Relaxed structures: NbWSe4

One point defect at a time was put into NbWSe4: Nb vacancy; Se interstitial. The perfect cell has 54 atoms. Its lattice was held, and the atoms relaxed.

A neutral Nb vacancy in NbWSe4 (P-6m2), 54-atom cell, relaxed in r2SCAN+D3(BJ):
{"group": "P-6m2", "cell": {"a": 10.129, "c": 12.928}, "sites": [["Nb", "1c", "1/3", "2/3", 0], ["Nb", "1e", "2/3", "1/3", 0], ["Nb", "6l", 0.0111, 0.3292, 0], ["Se", "2g", 0, 0, 0.3739], ["Se", "2h", "1/3", "2/3", 0.3736], ["Se", "2i", "2/3", "1/3", 0.3733], ["Se", "6n", 0.11, 0.555, 0.129], ["Se", "6n", 0.1121, 0.2243, 0.1371], ["Se", "6n", 0.4403, 0.2202, 0.1275], ["Se", "12o", 0.3335, 0.0002, 0.3736], ["W", "3k", 0.111, 0.5555, 0.5], ["W", "3k", 0.1112, 0.2224, 0.5], ["W", "3k", 0.4447, 0.2223, 0.5]]}

A neutral Nb vacancy in NbWSe4 (P-6m2), 54-atom cell, relaxed in PBE+D3(BJ):
{"group": "P-6m2", "cell": {"a": 10.045, "c": 12.658}, "sites": [["Nb", "1c", "1/3", "2/3", 0], ["Nb", "1e", "2/3", "1/3", 0], ["Nb", "6l", 0.0096, 0.3286, 0], ["Se", "2g", 0, 0, 0.3698], ["Se", "2h", "1/3", "2/3", 0.3691], ["Se", "2i", "2/3", "1/3", 0.3688], ["Se", "6n", 0.1099, 0.555, 0.1334], ["Se", "6n", 0.1101, 0.2201, 0.1404], ["Se", "6n", 0.4404, 0.2202, 0.1318], ["Se", "12o", 0.3336, 0.0002, 0.369], ["W", "3k", 0.111, 0.5555, 0.5], ["W", "3k", 0.1113, 0.2227, 0.5], ["W", "3k", 0.4446, 0.2223, 0.5]]}

A neutral Se interstitial in NbWSe4 (P-6m2), 54-atom cell, relaxed in r2SCAN+D3(BJ):
55
Lattice="10.1288 0 0 -5.0644 8.7718 0 0 0 12.9284" pbc="T T T"
Nb 6.814 2.153 0.03
Nb -0.181 7.581 0.03
Nb -0.069 2.05 0.087
Nb 1.531 4.822 0.087
Nb 5.07 4.859 0.054
Nb -3.397 7.739 0.054
Nb 3.289 7.807 0.061
Nb -1.691 4.834 0.189
Se 5.052 0.941 1.445
Se 1.692 0.973 1.649
Se 3.345 3.835 1.649
Se 8.386 0.976 1.73
Se 1.624 6.808 1.73
Se 4.987 6.826 1.718
Se 6.688 3.922 1.835
Se -1.776 6.806 1.835
Se -0.015 3.867 1.876
Se 0.025 1.897 4.785
Se 3.401 1.894 4.788
Se 6.77 1.895 4.79
Se -1.671 4.823 4.795
Se 1.711 4.816 4.785
Se 5.082 4.823 4.792
Se -3.36 7.746 4.792
Se 0.021 7.748 4.79
Se 3.403 7.741 4.78
W 1.705 0.922 6.422
W 5.085 0.922 6.428
W 8.473 0.915 6.413
W 0.022 3.845 6.422
W 3.395 3.849 6.422
W 6.77 3.85 6.424
W -1.672 6.77 6.424
W 1.721 6.764 6.413
W 5.083 6.771 6.427
Se 3.383 1.905 8.05
Se 6.8 1.891 8.037
Se 0.039 7.724 8.037
Se 0.019 1.898 8.059
Se -1.666 4.82 8.056
Se 1.707 4.821 8.059
Se 5.081 4.824 8.064
Se -3.36 7.746 8.064
Se 3.398 7.744 8.061
Se 4.218 0.119 10.874
Se 5.347 2.075 10.874
Se 6.832 4.148 11.236
Se -1.9 6.568 11.236
Se 1.468 0.944 11.253
Se 8.39 0.981 11.306
Se -0.072 3.899 11.278
Se 3.257 4.044 11.253
Se 1.622 6.802 11.306
Se 4.958 6.843 11.313
Nb 3.303 1.951 12.774

A neutral Se interstitial in NbWSe4 (P-6m2), 54-atom cell, relaxed in PBE+D3(BJ):
55
Lattice="10.045 0 0 -5.0225 8.6992 0 0 0 12.6578" pbc="T T T"
Nb 6.762 2.108 0.046
Nb 5.004 4.821 0.041
Nb -0.154 7.529 0.046
Nb -3.382 7.694 0.041
Nb 3.283 7.73 0.044
Nb -0.051 2.012 0.094
Nb 1.545 4.777 0.094
Nb -1.66 4.784 0.186
Se 5.011 0.933 1.503
Se 1.68 0.958 1.684
Se 8.327 0.958 1.749
Se 3.323 3.805 1.684
Se 1.625 6.748 1.749
Se 4.963 6.76 1.73
Se 6.636 3.889 1.837
Se -1.759 6.746 1.837
Se -0.011 3.833 1.89
Se 0.02 1.884 4.628
Se 3.368 1.881 4.632
Se 6.709 1.882 4.635
Se -1.662 4.786 4.642
Se 1.692 4.779 4.628
Se 5.035 4.786 4.637
Se -3.337 7.684 4.637
Se 0.016 7.687 4.635
Se 3.372 7.679 4.623
W 1.685 0.916 6.288
W 5.037 0.918 6.296
W 8.4 0.907 6.278
W 0.018 3.816 6.288
W 3.362 3.821 6.288
W 6.709 3.821 6.292
W -1.664 6.717 6.292
W 1.705 6.71 6.278
W 5.037 6.718 6.293
Se 0.014 1.884 7.948
Se 3.345 1.895 7.934
Se 6.744 1.876 7.922
Se -1.654 4.781 7.942
Se 1.688 4.785 7.948
Se 0.039 7.66 7.922
Se 5.033 4.788 7.953
Se -3.339 7.685 7.953
Se 3.366 7.682 7.951
Se 4.144 0.111 10.615
Se 5.289 2.094 10.615
Se 1.464 0.945 10.947
Se 3.227 3.998 10.947
Se 6.784 4.121 10.936
Se -1.887 6.503 10.936
Se 8.327 0.977 11.013
Se -0.06 3.86 10.992
Se 1.608 6.738 11.013
Se 4.929 6.78 10.996
Nb 3.272 1.937 12.534
